Crystal record: VSeCl (C2/m)

This crystal was built from VSCl (C2/m) by replacing S by Se.

Method
The geometry is from rVV10 (our DFT code, 420 eV cutoff) under symmetry constraints. Values from the hybrid HSE06+D3(BJ) (our DFT code) and r2SCAN+D3(BJ) (our DFT code) follow a separate relaxation.

Computing times, on virtual CPUs of a shared AMD EPYC server
Method | k-points | One run
rVV10 (our DFT code) | 12×7×12 | 3.2 min on 2 CPUs
r2SCAN+D3(BJ) (our DFT code) | 12×7×12 | 1.7 min on 2 CPUs
TM (VASP) | 12×7×12 | not given
HSE06+D3(BJ) (our DFT code) | 11×7×11 | 78 s on 16 CPUs
PBEsol+DMFT (w2dynamics) | 10×6×10 | not given
One run is the wall time to compute the 6-atom cell from scratch, at fixed geometry with those k-points, plus any analysis of its bands, orbitals and charges, which differs between methods. DMFT's k-points and times are for primitive cells, which can have fewer atoms, and one run covers its bands and all the iterations of its loop.

HSE06+D3(BJ) (our DFT code): In tests on layered crystals, this functional made a layer's own lattice about 1% too small, and put the layers about 3% too close. HSE06+D3(BJ) tends to make a metal's bands too wide and its moments too large, so a GGA is often nearer to measurement. Bulk VSeCl was computed with parallel spins. At its relaxed geometry under rVV10, the lower of two antiparallel starts ends within 15 meV per magnetic atom, so the true order is left open. The geometry comes from the rVV10 functional, which tends to make lattice constants too large, by up to about 3%. A review of the runs doubts the band gap and spin moment per atom from HSE06+D3(BJ) (our DFT code), as the run may have ended in a false, metastable or unconverged electronic or spin state.

Structure
The crystal is monoclinic (C2/m). Its primitive cell in extended XYZ format, in Å:
6
Lattice="0 3.3195 0 -1.5606 0 5.6729 6.5135 -1.6597 -0.0573" pbc="T T T"
Se 4.041 0 3.764
Se 0.912 1.66 1.852
Cl 0.603 0 4.822
Cl 4.35 1.66 0.794
V 2.723 0 1.705
V 2.23 1.66 3.911

Stability
At 0 K, rVV10 finds almost no stiffness against one strain.

Properties
Band gap (eV): rVV10 gives 0.00, HSE06+D3(BJ) gives 0.00, r2SCAN+D3(BJ) gives 0.73
Formation energy (eV/atom): rVV10 gives −1.006, HSE06+D3(BJ) gives −1.090
Spin moment per atom (μB): rVV10 gives 0.14, HSE06+D3(BJ) gives 0.21, r2SCAN+D3(BJ) gives 0.67
Volume per atom (Å³): rVV10 gives 20.39, HSE06+D3(BJ) gives 19.00

It has no band gap in rVV10, and the states at the Fermi level are mainly V d. It has none in HSE06+D3(BJ) either. Dynamical mean-field theory (PBEsol+DMFT in w2dynamics; U = 5.8 eV and J = 0.64 eV on V d; a static U of 4 eV on Cl p and 3 eV on Se p) describes the paramagnet at 600 K. Such results depend on U and J, and some true Mott insulators stay metals. The paramagnet is a metal whose quasiparticles are damped, so its mass enhancement is rough. It has a mass enhancement of 2.5 and unscreened d moments of up to 1.1 μB.